Relaxed structures: RuPtAl2

In RuPtAl2, a fraction x of the Pt atoms was replaced by Ni. Every composition used one cell of 16 atoms with 4 of these sites, and the atoms and the lattice relaxed.

RuPtAl2 (P4/mmm), relaxed in r2SCAN (VASP):
{"group": "P4/mmm", "cell": {"a": 4.181, "c": 3.112}, "sites": [["Al", "2e", 0, 0.5, 0.5], ["Pt", "1c", 0.5, 0.5, 0], ["Ru", "1a", 0, 0, 0]]}

Ru4NiPt3Al8 (I4/mmm), relaxed in PBEsol (VASP):
{"group": "I4/mmm", "cell": {"a": 8.308, "c": 6.149}, "sites": [["Al", "16n", 0, 0.2465, 0.2443], ["Ni", "2a", 0, 0, 0], ["Pt", "2b", 0, 0, 0.5], ["Pt", "4c", 0, 0.5, 0], ["Ru", "8h", 0.25, 0.25, 0]]}

Ru2NiPtAl4 (Cmmm), relaxed in r2SCAN (VASP):
{"group": "Cmmm", "cell": {"a": 6.097, "b": 8.294, "c": 4.132}, "sites": [["Al", "4f", 0.25, 0.25, 0.5], ["Al", "4g", 0.2397, 0, 0], ["Ni", "2d", 0, 0, 0.5], ["Pt", "2c", 0, 0.5, 0.5], ["Ru", "4i", 0, 0.2492, 0]]}

Ru2NiPtAl4 (Cmmm), relaxed in PBEsol (VASP):
{"group": "Cmmm", "cell": {"a": 6.088, "b": 8.281, "c": 4.126}, "sites": [["Al", "4f", 0.25, 0.25, 0.5], ["Al", "4g", 0.2393, 0, 0], ["Ni", "2d", 0, 0, 0.5], ["Pt", "2c", 0, 0.5, 0.5], ["Ru", "4i", 0, 0.2498, 0]]}

Ru4Ni3PtAl8 (I4/mmm), relaxed in PBEsol (VASP):
{"group": "I4/mmm", "cell": {"a": 8.211, "c": 6.041}, "sites": [["Al", "16n", 0, 0.254, 0.2551], ["Ni", "2b", 0, 0, 0.5], ["Ni", "4c", 0, 0.5, 0], ["Pt", "2a", 0, 0, 0], ["Ru", "8h", 0.2499, 0.2499, 0.5]]}

RuNiAl2 (P4/mmm), relaxed in r2SCAN (VASP):
{"group": "P4/mmm", "cell": {"a": 4.075, "c": 3.009}, "sites": [["Al", "2e", 0, 0.5, 0.5], ["Ni", "1c", 0.5, 0.5, 0], ["Ru", "1a", 0, 0, 0]]}
